Relaxed structures: RuSb2

One point defect at a time was put into strained RuSb2: Sb-on-Ru antisite; Sb vacancy. The perfect cell has 24 atoms. Its lattice was held, and the atoms relaxed.

RuSb2 (Pnnm), under -2.4% of biaxial strain in the (001) plane, relaxed in PBE (Quantum ESPRESSO):
{"group": "Pnnm", "cell": {"a": 5.874, "b": 6.581, "c": 3.279}, "sites": [["Ru", "2a", 0, 0, 0], ["Sb", "4g", 0.1832, 0.3586, 0]]}

A neutral Sb-on-Ru antisite in RuSb2 (Pnnm), under -2.4% of biaxial strain in the (001) plane, 24-atom cell, relaxed in PBE (Quantum ESPRESSO):
{"group": "C2/m", "cell": {"a": 11.748, "b": 13.116, "c": 8.821, "beta": 131.75}, "sites": [["Ru", "2b", 0, 0.5, 0], ["Ru", "4g", 0, 0.2625, 0], ["Ru", "4h", 0, 0.1489, 0.5], ["Ru", "4h", 0, 0.3802, 0.5], ["Sb", "2a", 0, 0, 0], ["Sb", "4i", 0.0893, 0, 0.4028], ["Sb", "4i", 0.0895, 0.5, 0.359], ["Sb", "8j", 0.0897, 0.2565, 0.3554], ["Sb", "8j", 0.2325, 0.3776, 0.142], ["Sb", "8j", 0.2372, 0.1437, 0.1495]]}

A neutral Sb vacancy in RuSb2 (Pnnm), under -2.4% of biaxial strain in the (001) plane, 24-atom cell, relaxed in PBE (Quantum ESPRESSO):
23
Lattice="5.8738 0 -6.5578 -5.8738 0 -6.5578 -5.8738 6.5815 0" pbc="T T T"
Sb -1.837 0.934 -11.479
Ru -2.944 3.31 -11.503
Sb -4.01 5.678 -11.476
Sb -4.823 2.364 -9.865
Ru -0.001 0.001 -9.829
Sb -1.097 4.231 -9.73
Ru -3.025 3.254 -8.32
Sb -1.863 0.96 -8.217
Sb -4.019 5.62 -8.198
Ru -5.849 0.032 -6.558
Ru -0.011 0.037 -6.558
Sb 1.25 2.237 -6.558
Sb -4.743 2.365 -6.558
Sb -6.94 4.218 -6.558
Sb -1.863 0.96 -4.899
Sb -4.019 5.62 -4.918
Ru -3.025 3.254 -4.795
Sb -1.097 4.231 -3.385
Ru -0.001 0.001 -3.287
Sb -4.823 2.364 -3.251
Sb -1.837 0.934 -1.636
Ru -2.944 3.31 -1.613
Sb -4.01 5.678 -1.64
